Ti6LiZn2Sn3 (C2/m)

This crystal was modelled from Ti2ZnGa (P4/mmm) by replacing Ga by Sn, then replacing 33.3% of the Zn by Li in an ordered pattern.

PBEsol: plane-wave DFT, gave the structure
HSE06: hybrid DFT, relaxed for itself
PET-OMat-S: machine-learned potential, relaxed for itself

Computing times, on virtual CPUs of a shared Intel Xeon server
Method | k-points | One run
PBEsol | 7×7×5 | 2.7 min on 1 CPU
r2SCAN | 7×7×5 | 2.4 min on 1 CPU
HSE06 | 7×7×5 | 2.9 min on 8 CPUs
PET-OMat-S | n/a | 1.4 s on 1 CPU
One run is the wall time to compute the 12-atom cell from scratch, at fixed geometry with those k-points, plus any analysis of its bands, orbitals and charges, which differs between methods.

HSE06 tends to make a metal's bands too wide and its moments too large, so a GGA is often nearer to measurement. The density of states is a broadened average over interpolated bands, and can be 20% or more from the value at the Fermi level itself.

Property | Method and value
Formation energy (eV/atom) | PBEsol gives −0.299, HSE06 gives −0.273, PET-OMat-S gives −0.259
Volume per atom (Å³) | PBEsol gives 16.71, HSE06 gives 17.16, PET-OMat-S gives 17.37
Bulk modulus (GPa) | PBEsol gives 110, PET-OMat-S gives 100
Density of states within 0.4 eV of E_F (states/eV per atom) | PBEsol gives 0.89, HSE06 gives 0.57

It has no band gap in PBEsol, and the states at the Fermi level are mainly Ti d. It has none in HSE06 either.

At 0 K, PBEsol finds no imaginary vibration at the zone centre. Its PBEsol energy of mixing from Ti2ZnSn and Ti2LiSn in the P4/mmm structure is −5 meV/atom.

The crystal is monoclinic (C2/m). Its primitive cell in extended XYZ format, in Å:
12
Lattice="4.0153 -4.0153 0 -4.014 0.0014 -4.1465 4.014 4.014 -4.1478" pbc="T T T"
Ti 0.001 -2.007 -2.073
Ti 4.014 -1.991 -2.107
Ti 0.002 1.991 -6.187
Ti -2.007 0.001 -2.073
Ti 2.025 -0.002 -2.107
Ti 1.991 0.002 -6.187
Li 0 0 0
Zn 0.005 0.005 -4.132
Zn 4.01 -0.006 -4.162
Sn 1.961 -2.054 -4.155
Sn 2.054 2.054 -4.139
Sn 2.008 -2.008 0